Relaxed structures: MgCdZn6S8

One point defect at a time was put into MgCdZn6S8: S vacancy (next to 1 Mg and 3 Zn); Zn-on-S antisite (next to 1 Mg and 3 Zn); Zn vacancy (site 3 of 3). The perfect cell has 32 atoms. Its lattice was held, and the atoms relaxed.

A neutral S vacancy (next to 1 Mg and 3 Zn) in MgCdZn6S8 (P-42m), 32-atom cell, relaxed in r2SCAN:
31
Lattice="5.484 5.484 0 5.484 -5.484 0 -5.484 0 -10.9668" pbc="T T T"
Mg 0.041 5.285 -10.831
Zn 2.361 2.815 -10.705
S 1.406 -1.396 -9.586
S -1.342 1.445 -9.635
S 4.064 1.389 -9.618
Zn 0.44 2.934 -8.76
Zn -0.026 -2.741 -8.327
Zn 2.805 -0.017 -8.228
Zn -2.423 0.339 -7.994
S 4.19 -1.508 -7.09
S 1.456 1.503 -7.049
S 1.409 -4.012 -6.92
S -1.461 -1.435 -6.944
Zn 2.821 -2.68 -5.546
Cd 5.462 -0.072 -5.484
Cd 0.053 0.063 -5.533
Zn 2.675 2.73 -5.469
S 4.022 -4.058 -4.051
S 1.448 -1.441 -4.086
S 6.868 -1.493 -3.951
S 4.007 1.409 -4.05
Zn 5.475 2.715 -2.757
Zn 2.717 -0.028 -2.686
Zn 8.209 -0.001 -2.697
Zn 5.377 -2.8 -2.601
S 6.828 1.376 -1.392
S 4.083 4.055 -1.397
S 3.904 -1.488 -1.28
S 1.342 1.31 -1.313
Zn 8.189 -2.76 -0.024
Mg 5.429 -0.078 -0.047

A neutral S vacancy (next to 1 Mg and 3 Zn) in MgCdZn6S8 (P-42m), 32-atom cell, relaxed in PBEsol:
31
Lattice="5.452 5.452 0 5.452 -5.452 0 -5.452 0 -10.8999" pbc="T T T"
Mg 0.079 5.216 -10.727
Zn 2.356 2.795 -10.642
S -1.334 1.45 -9.569
S 4.037 1.387 -9.566
S 1.406 -1.391 -9.52
Zn 0.419 2.914 -8.681
Zn -0.028 -2.726 -8.276
Zn 2.794 -0.012 -8.18
Zn -2.428 0.321 -7.956
S 4.175 -1.499 -7.051
S 1.445 1.495 -7.007
S 1.393 -3.991 -6.874
S -1.454 -1.433 -6.9
Zn 2.805 -2.666 -5.519
Cd 0.043 0.063 -5.509
Cd 5.43 -0.073 -5.446
Zn 2.657 2.715 -5.432
S 1.437 -1.425 -4.073
S 4.001 -4.033 -4.032
S 3.986 1.4 -4.027
S 6.826 -1.481 -3.922
Zn 2.695 -0.023 -2.673
Zn 8.166 0.004 -2.681
Zn 5.442 2.709 -2.747
Zn 5.346 -2.785 -2.583
S 6.794 1.383 -1.389
S 4.063 4.036 -1.39
S 3.869 -1.485 -1.278
S 1.333 1.303 -1.303
Mg 5.397 -0.077 -0.051
Zn 8.143 -2.741 -0.031

A neutral Zn-on-S antisite (next to 1 Mg and 3 Zn) in MgCdZn6S8 (P-42m), 32-atom cell, relaxed in r2SCAN:
32
Lattice="5.484 5.484 0 5.484 -5.484 0 -5.484 0 -10.9668" pbc="T T T"
Mg 0.175 5.309 -10.84
S 1.372 -1.372 -9.596
S 4.189 1.294 -9.62
S -1.457 1.457 -9.559
Zn 1.774 3.71 -9.334
Zn -0.048 -2.718 -8.31
Zn 2.718 0.048 -8.31
Zn -2.89 0.255 -8.164
Zn -0.255 2.89 -8.164
S -1.537 -1.39 -7.055
S 1.39 1.537 -7.055
S 1.344 -3.883 -6.817
S 3.883 -1.344 -6.817
Cd -0.001 0.001 -5.593
Zn 2.749 2.735 -5.553
Cd 5.501 -0.017 -5.439
Zn 2.688 -2.688 -5.335
S 4.068 -4.068 -4.06
S 6.975 -1.491 -4.064
S 4.021 1.463 -4.054
S 1.369 -1.369 -3.978
Zn 5.554 -2.809 -2.743
Zn 8.293 -0.07 -2.743
Zn 2.771 0.007 -2.71
Zn 5.477 2.713 -2.71
S 4.175 -1.417 -1.494
S 6.901 1.309 -1.494
S 1.421 1.342 -1.339
S 4.142 4.063 -1.339
Zn 2.82 -2.82 -0.183
Zn 8.19 -2.706 -0.017
Mg 5.453 0.031 -0.015

A neutral Zn-on-S antisite (next to 1 Mg and 3 Zn) in MgCdZn6S8 (P-42m), 32-atom cell, relaxed in PBEsol:
32
Lattice="5.452 5.452 0 5.452 -5.452 0 -5.452 0 -10.8999" pbc="T T T"
Mg 0.237 5.215 -10.694
S 4.176 1.276 -9.555
S 1.367 -1.367 -9.531
S -1.462 1.462 -9.525
Zn 1.841 3.611 -9.207
Zn -0.051 -2.696 -8.25
Zn 2.696 0.051 -8.25
Zn -2.883 0.269 -8.165
Zn -0.269 2.883 -8.165
S -1.544 -1.375 -7.02
S 1.375 1.544 -7.02
S 1.334 -3.87 -6.782
S 3.87 -1.334 -6.782
Cd -0.015 0.015 -5.575
Zn 2.727 2.725 -5.513
Cd 5.466 -0.014 -5.401
Zn 2.667 -2.667 -5.314
S 4.038 -4.038 -4.043
S 6.927 -1.475 -4.026
S 1.349 -1.349 -3.971
S 3.996 1.456 -4.026
Zn 5.512 -2.799 -2.722
Zn 8.251 -0.06 -2.722
Zn 2.734 0.016 -2.696
Zn 5.436 2.718 -2.696
S 4.127 -1.412 -1.484
S 6.863 1.325 -1.484
S 1.392 1.328 -1.322
S 4.124 4.06 -1.322
Zn 2.852 -2.852 -0.178
Zn 8.132 -2.68 -0.041
Mg 5.419 0.033 -0.016

A neutral Zn vacancy (site 3 of 3) in MgCdZn6S8 (P-42m), 32-atom cell, relaxed in r2SCAN:
{"group": "I-4m2", "cell": {"a": 7.756, "c": 21.934}, "sites": [["Cd", "4e", 0, 0, 0.2525], ["Mg", "2a", 0, 0, 0], ["Mg", "2b", 0, 0, 0.5], ["S", "8i", 0, 0.2552, 0.0635], ["S", "8i", 0, 0.2574, 0.5631], ["S", "8i", 0, 0.2617, 0.8162], ["S", "8i", 0, 0.2662, 0.317], ["Zn", "2d", 0, 0.5, 0.75], ["Zn", "4f", 0, 0.5, 0.0007], ["Zn", "16j", 0.2458, 0.2495, 0.3753]]}

A neutral Zn vacancy (site 3 of 3) in MgCdZn6S8 (P-42m), 32-atom cell, relaxed in PBEsol:
{"group": "I-4m2", "cell": {"a": 7.71, "c": 21.8}, "sites": [["Cd", "4e", 0, 0, 0.2532], ["Mg", "2a", 0, 0, 0], ["Mg", "2b", 0, 0, 0.5], ["S", "8i", 0, 0.2566, 0.0639], ["S", "8i", 0, 0.2581, 0.5639], ["S", "8i", 0, 0.2607, 0.8159], ["S", "8i", 0, 0.2698, 0.3156], ["Zn", "2d", 0, 0.5, 0.75], ["Zn", "4f", 0, 0.5, 0.0004], ["Zn", "16j", 0.2449, 0.2498, 0.3746]]}
